Relaxed structures: TiZnBi

In TiZnBi, every Ti atom was replaced by Zr, Hf or Ta. Each began in the structure of TiZnBi, and the atoms and the lattice relaxed within its symmetry.

TiZnBi (I4/mmm), relaxed in r2SCAN+D3(BJ)+SOC (our DFT code):
{"group": "I4/mmm", "cell": {"a": 4.177, "c": 13.66}, "sites": [["Bi", "4e", 0, 0, 0.3444], ["Ti", "4c", 0, 0.5, 0], ["Zn", "4e", 0, 0, 0.1325]]}

TiZnBi (I4/mmm), relaxed in HISS+SOC (our DFT code):
{"group": "I4/mmm", "cell": {"a": 4.194, "c": 13.757}, "sites": [["Bi", "4e", 0, 0, 0.3463], ["Ti", "4c", 0, 0.5, 0], ["Zn", "4e", 0, 0, 0.1351]]}

TiZnBi (I4/mmm), relaxed in LDA (SIESTA):
{"group": "I4/mmm", "cell": {"a": 4.125, "c": 13.688}, "sites": [["Bi", "4e", 0, 0, 0.3431], ["Ti", "4c", 0, 0.5, 0], ["Zn", "4e", 0, 0, 0.1291]]}

ZrZnBi (I4/mmm), relaxed in PBEsol (our DFT code):
{"group": "I4/mmm", "cell": {"a": 4.309, "c": 14.215}, "sites": [["Bi", "4e", 0, 0, 0.3399], ["Zn", "4e", 0, 0, 0.1385], ["Zr", "4c", 0, 0.5, 0]]}

ZrZnBi (I4/mmm), relaxed in r2SCAN+D3(BJ)+SOC (our DFT code):
{"group": "I4/mmm", "cell": {"a": 4.345, "c": 14.153}, "sites": [["Bi", "4e", 0, 0, 0.3409], ["Zn", "4e", 0, 0, 0.1401], ["Zr", "4c", 0, 0.5, 0]]}

ZrZnBi (I4/mmm), relaxed in HSE06 (our DFT code):
{"group": "I4/mmm", "cell": {"a": 4.376, "c": 14.279}, "sites": [["Bi", "4e", 0, 0, 0.343], ["Zn", "4e", 0, 0, 0.1413], ["Zr", "4c", 0, 0.5, 0]]}

ZrZnBi (I4/mmm), relaxed in HISS+SOC (our DFT code):
{"group": "I4/mmm", "cell": {"a": 4.391, "c": 14.146}, "sites": [["Bi", "4e", 0, 0, 0.3438], ["Zn", "4e", 0, 0, 0.1422], ["Zr", "4c", 0, 0.5, 0]]}

HfZnBi (I4/mmm), relaxed in r2SCAN+D3(BJ)+SOC (our DFT code):
{"group": "I4/mmm", "cell": {"a": 4.32, "c": 14.085}, "sites": [["Bi", "4e", 0, 0, 0.3409], ["Hf", "4c", 0, 0.5, 0], ["Zn", "4e", 0, 0, 0.1365]]}

HfZnBi (I4/mmm), relaxed in HSE06 (our DFT code):
{"group": "I4/mmm", "cell": {"a": 4.351, "c": 14.294}, "sites": [["Bi", "4e", 0, 0, 0.3427], ["Hf", "4c", 0, 0.5, 0], ["Zn", "4e", 0, 0, 0.1388]]}

HfZnBi (I4/mmm), relaxed in HISS+SOC (our DFT code):
{"group": "I4/mmm", "cell": {"a": 4.37, "c": 14.11}, "sites": [["Bi", "4e", 0, 0, 0.3436], ["Hf", "4c", 0, 0.5, 0], ["Zn", "4e", 0, 0, 0.1389]]}

TaZnBi (I4/mmm), relaxed in PBEsol (our DFT code):
{"group": "I4/mmm", "cell": {"a": 4.162, "c": 14.098}, "sites": [["Bi", "4e", 0, 0, 0.3394], ["Ta", "4c", 0, 0.5, 0], ["Zn", "4e", 0, 0, 0.1292]]}

TaZnBi (I4/mmm), relaxed in r2SCAN+D3(BJ)+SOC (our DFT code):
{"group": "I4/mmm", "cell": {"a": 4.186, "c": 13.924}, "sites": [["Bi", "4e", 0, 0, 0.3398], ["Ta", "4c", 0, 0.5, 0], ["Zn", "4e", 0, 0, 0.1304]]}

TaZnBi (I4/mmm), relaxed in HSE06 (our DFT code):
{"group": "I4/mmm", "cell": {"a": 4.198, "c": 14.191}, "sites": [["Bi", "4e", 0, 0, 0.3413], ["Ta", "4c", 0, 0.5, 0], ["Zn", "4e", 0, 0, 0.1309]]}

TaZnBi (I4/mmm), relaxed in HISS+SOC (our DFT code):
{"group": "I4/mmm", "cell": {"a": 4.21, "c": 13.931}, "sites": [["Bi", "4e", 0, 0, 0.3415], ["Ta", "4c", 0, 0.5, 0], ["Zn", "4e", 0, 0, 0.1321]]}

TaZnBi (I4/mmm), relaxed in LDA (SIESTA):
{"group": "I4/mmm", "cell": {"a": 4.112, "c": 14.184}, "sites": [["Bi", "4e", 0, 0, 0.3384], ["Ta", "4c", 0, 0.5, 0], ["Zn", "4e", 0, 0, 0.1275]]}

HfZnBi (I4/mmm), held on the lattice of TiZnBi, relaxed in r2SCAN (our DFT code):
{"group": "I4/mmm", "cell": {"a": 4.209, "c": 13.815}, "sites": [["Bi", "4e", 0, 0, 0.3388], ["Hf", "4c", 0, 0.5, 0], ["Zn", "4e", 0, 0, 0.1395]]}

HfZnBi (I4/mmm), held on the lattice of TiZnBi, relaxed in PBEsol (our DFT code):
{"group": "I4/mmm", "cell": {"a": 4.159, "c": 13.734}, "sites": [["Bi", "4e", 0, 0, 0.3374], ["Hf", "4c", 0, 0.5, 0], ["Zn", "4e", 0, 0, 0.139]]}

HfZnBi (I4/mmm), held on the lattice of TiZnBi, relaxed in r2SCAN+D3(BJ)+SOC (our DFT code):
{"group": "I4/mmm", "cell": {"a": 4.177, "c": 13.659}, "sites": [["Bi", "4e", 0, 0, 0.3383], ["Hf", "4c", 0, 0.5, 0], ["Zn", "4e", 0, 0, 0.1399]]}

HfZnBi (I4/mmm), held on the lattice of TiZnBi, relaxed in HSE06 (our DFT code):
{"group": "I4/mmm", "cell": {"a": 4.204, "c": 13.828}, "sites": [["Bi", "4e", 0, 0, 0.3398], ["Hf", "4c", 0, 0.5, 0], ["Zn", "4e", 0, 0, 0.1419]]}

HfZnBi (I4/mmm), held on the lattice of TiZnBi, relaxed in HISS+SOC (our DFT code):
{"group": "I4/mmm", "cell": {"a": 4.194, "c": 13.757}, "sites": [["Bi", "4e", 0, 0, 0.3404], ["Hf", "4c", 0, 0.5, 0], ["Zn", "4e", 0, 0, 0.1427]]}
